Relaxed structures: Zr4Co7Ge6

In Zr4Co7Ge6, every Co atom was replaced by Fe, Mo or Pd. Each began in the structure of Zr4Co7Ge6, and the atoms and the lattice relaxed within its symmetry.

Zr4Co7Ge6 (Im-3m), relaxed in PBEsol (Quantum ESPRESSO):
{"group": "Im-3m", "cell": {"a": 7.776}, "sites": [["Co", "2a", 0, 0, 0], ["Co", "12d", 0, 0.25, 0.5], ["Ge", "12e", 0, 0, 0.3186], ["Zr", "8c", 0.25, 0.25, 0.25]]}

Zr4Mo7Ge6 (Im-3m), held on the lattice of Zr4Co7Ge6, relaxed in PBEsol (Quantum ESPRESSO):
{"group": "Im-3m", "cell": {"a": 7.776}, "sites": [["Ge", "12e", 0, 0, 0.3015], ["Mo", "2a", 0, 0, 0], ["Mo", "12d", 0, 0.25, 0.5], ["Zr", "8c", 0.25, 0.25, 0.25]]}
